Relaxed structures: PtS

In PtS, a fraction x of the Pt atoms was replaced by Pd. Every composition used one cell of 8 atoms with 4 of these sites, and the atoms and the lattice relaxed.

PtS (P42/mmc), relaxed in vdW-DF2 (SIESTA):
{"group": "P4_2/mmc", "cell": {"a": 3.628, "c": 6.369}, "sites": [["Pt", "2c", 0, 0.5, 0], ["S", "2e", 0, 0, 0.25]]}

PdPt3S4 (Fmmm), relaxed in r2SCAN+rVV10 (VASP):
{"group": "Fmmm", "cell": {"a": 6.947, "b": 6.955, "c": 12.274}, "sites": [["Pd", "4b", 0, 0, 0.5], ["Pt", "4a", 0, 0, 0], ["Pt", "8f", 0.25, 0.25, 0.25], ["S", "16n", 0.2494, 0, 0.1256]]}

PdPtS2 (I4122), relaxed in r2SCAN+rVV10 (VASP):
{"group": "I4_122", "cell": {"a": 4.911, "c": 12.307}, "sites": [["Pd", "4a", 0, 0, 0], ["Pt", "4b", 0, 0, 0.5], ["S", "8f", 0.2488, 0.25, 0.625]]}

PdPtS2 (I4122), relaxed in vdW-DF2 (SIESTA):
{"group": "I4_122", "cell": {"a": 5.138, "c": 12.851}, "sites": [["Pd", "4a", 0, 0, 0], ["Pt", "4b", 0, 0, 0.5], ["S", "8f", 0.2472, 0.25, 0.625]]}

Pd3PtS4 (Fmmm), relaxed in r2SCAN+rVV10 (VASP):
{"group": "Fmmm", "cell": {"a": 6.942, "b": 6.949, "c": 12.328}, "sites": [["Pd", "4a", 0, 0, 0], ["Pd", "8f", 0.25, 0.25, 0.25], ["Pt", "4b", 0, 0, 0.5], ["S", "16m", 0, 0.2494, 0.3755]]}
